Relaxed structures: RuGa2Al6

One point defect at a time was put into RuGa2Al6: Al vacancy (13-fold site); Ga-on-Al antisite (13-fold site); N interstitial. The perfect cell has 27 atoms. Its lattice was held, and the atoms relaxed.

RuGa2Al6 (P31m), relaxed in r2SCAN:
{"group": "P31m", "cell": {"a": 7.101, "c": 3.261}, "sites": [["Al", "3c", 0, 0.3682, 0.9999], ["Al", "3c", 0, 0.7267, 0.5], ["Ga", "2b", "1/3", "2/3", 0.5001], ["Ru", "1a", 0, 0, 0.9999]]}

RuGa2Al6 (started in P31m), relaxed in PBEsol:
{"group": "P-62m", "cell": {"a": 7.097, "c": 3.269}, "sites": [["Al", "3f", 0, 0.7278, 0], ["Al", "3g", 0, 0.3688, 0.5], ["Ga", "2c", "1/3", "2/3", 0], ["Ru", "1b", 0, 0, 0.5]]}

A neutral Al vacancy (13-fold site) in RuGa2Al6 (P31m), 27-atom cell, relaxed in r2SCAN:
26
Lattice="7.1006 0 -3.2612 -3.5503 -6.1493 -3.2612 -3.5503 6.1493 -3.2612" pbc="T T T"
Ru -0.007 0.011 -9.72
Al -0.889 -1.683 -8.002
Al 1.902 -0.071 -8.002
Al -2.638 0.038 -6.493
Ru -0.088 0.152 -6.519
Al 1.286 2.304 -6.493
Al -0.889 -1.7 -5.067
Al 1.917 -0.08 -5.067
Ga -3.508 -2.086 -4.982
Ga 3.56 1.995 -4.982
Al 2.536 -4.393 -4.871
Al -1.014 1.757 -4.859
Ga -3.588 2.066 -4.862
Ga 0.005 4.14 -4.862
Ga -0.047 -4.121 -4.839
Ga 3.592 -2.02 -4.839
Al 1.299 -2.249 -3.346
Al -2.59 -0.121 -3.34
Ru 0.008 -0.013 -3.327
Al 1.4 2.182 -3.34
Al -2.267 -3.897 -3.218
Al 4.509 0.015 -3.218
Al -2.249 3.895 -3.146
Al -0.95 1.645 -1.687
Al -0.936 -1.638 -1.605
Al 1.887 -0.008 -1.605

A neutral Al vacancy (13-fold site) in RuGa2Al6 (P31m), 27-atom cell, relaxed in PBEsol:
26
Lattice="7.0965 0 -3.2687 -3.5483 -6.1458 -3.2687 -3.5483 6.1458 -3.2687" pbc="T T T"
Ru -0.002 0.003 -9.738
Al -0.881 -1.68 -8.022
Al 1.895 -0.077 -8.022
Al -2.648 0.049 -6.515
Ru -0.091 0.158 -6.536
Al 1.282 2.317 -6.515
Al -0.886 -1.686 -5.066
Al 1.903 -0.076 -5.066
Ga -3.508 -2.082 -4.958
Ga 3.557 1.997 -4.958
Al 2.539 -4.397 -4.909
Ga -0.038 -4.112 -4.906
Ga 3.58 -2.023 -4.906
Al -1.013 1.755 -4.873
Ga -3.585 2.062 -4.858
Ga 0.007 4.135 -4.858
Al 1.304 -2.259 -3.35
Al -2.584 -0.095 -3.332
Ru 0.005 -0.009 -3.335
Al 1.374 2.19 -3.332
Al -2.236 -3.903 -3.238
Al 4.498 -0.015 -3.238
Al -2.242 3.884 -3.157
Al -0.945 1.637 -1.664
Al -0.93 -1.638 -1.614
Al 1.883 -0.014 -1.614

A neutral Ga-on-Al antisite (13-fold site) in RuGa2Al6 (P31m), 27-atom cell, relaxed in r2SCAN:
27
Lattice="7.1006 0 -3.2612 -3.5503 -6.1493 -3.2612 -3.5503 6.1493 -3.2612" pbc="T T T"
Ru 3.543 -6.136 -6.515
Ga 1.322 -2.29 -6.53
Al -2.602 -0.008 -6.526
Ru -0.004 0.006 -6.528
Al 1.308 2.249 -6.526
Ga -3.543 -2.052 -4.95
Ga 3.549 2.043 -4.95
Al 2.57 -4.452 -4.875
Al -0.965 -1.687 -4.903
Al -5.16 -0.002 -4.892
Al 1.944 -0.008 -4.903
Al -0.966 1.673 -4.889
Ga -3.552 2.05 -4.9
Ga 0 4.102 -4.9
Al 2.582 4.468 -4.892
Ga -0.012 -4.103 -4.821
Ga 3.56 -2.041 -4.821
Al -2.621 -0.035 -3.274
Ru 0.002 -0.004 -3.265
Al 1.341 2.252 -3.274
Al -2.247 3.892 -3.277
Al -2.27 -3.867 -3.245
Al 1.303 -2.258 -3.239
Al 4.484 0.032 -3.245
Al -0.974 1.687 -1.65
Al -0.971 -1.669 -1.621
Al 1.931 0.007 -1.621

A neutral Ga-on-Al antisite (13-fold site) in RuGa2Al6 (P31m), 27-atom cell, relaxed in PBEsol:
27
Lattice="7.0965 0 -3.2687 -3.5483 -6.1458 -3.2687 -3.5483 6.1458 -3.2687" pbc="T T T"
Ru 3.542 -6.135 -6.529
Ga 1.321 -2.288 -6.544
Al -2.608 -0.005 -6.54
Ru -0.005 0.009 -6.543
Al 1.309 2.256 -6.54
Al 2.573 -4.457 -4.89
Ga -0.012 -4.102 -4.851
Ga -3.541 -2.051 -4.946
Ga 3.558 -2.041 -4.851
Al -0.96 -1.678 -4.914
Al -5.164 -0.001 -4.901
Al 1.933 -0.008 -4.914
Al -0.964 1.67 -4.902
Ga 3.546 2.042 -4.946
Ga -3.55 2.051 -4.91
Ga -0.001 4.099 -4.91
Al 2.583 4.471 -4.901
Al -2.262 -3.865 -3.257
Al 1.307 -2.263 -3.259
Al -2.621 -0.028 -3.279
Ru 0.002 -0.003 -3.274
Al 4.478 0.026 -3.257
Al 1.335 2.256 -3.279
Al -2.243 3.884 -3.272
Al -0.963 -1.663 -1.626
Al 1.922 0.002 -1.626
Al -0.968 1.677 -1.649

A neutral N interstitial in RuGa2Al6 (P31m), 27-atom cell, relaxed in r2SCAN:
28
Lattice="7.1006 0 -3.2612 -3.5503 -6.1493 -3.2612 -3.5503 6.1493 -3.2612" pbc="T T T"
Ru -0.05 -0.016 -6.839
Al -2.592 -0.099 -6.679
Al 1.133 2.215 -6.736
Al 1.162 -2.288 -6.645
Al 2.471 -4.421 -5.077
Al 2.535 4.386 -5.069
Ga 3.284 -1.902 -4.97
Al -5.091 -0.135 -5.016
Al 1.648 0.031 -4.997
Ga -3.247 1.914 -5.023
Ga 3.446 1.978 -4.992
N -4.987 2.732 -4.992
Ga 0.006 3.997 -4.974
Ga -3.478 -2.1 -4.9
Al -0.889 -1.479 -4.934
Al -0.79 1.456 -4.93
Ga -0.036 -4.017 -4.848
Al -2.347 -3.919 -3.302
Al 4.411 0.012 -3.31
Al -2.194 3.833 -3.326
Al 1.31 -2.153 -3.24
Al -2.628 -0.011 -3.234
Al 1.299 2.201 -3.18
Ru -0.02 0.002 -3.072
Al -1.091 -1.611 -1.591
Al -1.05 1.697 -1.57
Al 1.996 0 -1.544
Ru -0.002 -0.035 -0.042

A neutral N interstitial in RuGa2Al6 (P31m), 27-atom cell, relaxed in PBEsol:
28
Lattice="7.0965 0 -3.2687 -3.5483 -6.1458 -3.2687 -3.5483 6.1458 -3.2687" pbc="T T T"
Ru -0.048 -0.022 -6.846
Al 1.157 -2.296 -6.653
Al -2.594 -0.113 -6.682
Al 1.158 2.207 -6.721
Al 2.478 -4.426 -5.068
Al 2.535 4.39 -5.086
Ga 3.294 -1.911 -4.988
Al -5.1 -0.122 -5.023
Al 1.654 0.023 -4.999
Ga -3.248 1.909 -5.045
Ga 3.446 1.976 -5.018
N -4.989 2.733 -4.995
Ga 0.002 4 -4.99
Ga -3.483 -2.097 -4.909
Al -0.893 -1.489 -4.937
Al -0.792 1.461 -4.944
Ga -0.038 -4.018 -4.848
Al -2.343 -3.908 -3.314
Al -2.629 -0.013 -3.254
Al 4.395 0.025 -3.32
Al -2.194 3.829 -3.341
Al 1.309 -2.165 -3.249
Al 1.308 2.216 -3.208
Ru -0.019 0.004 -3.084
Al -1.089 -1.601 -1.595
Al 1.987 0.004 -1.562
Al -1.046 1.697 -1.587
Ru -0.004 -0.027 -0.043
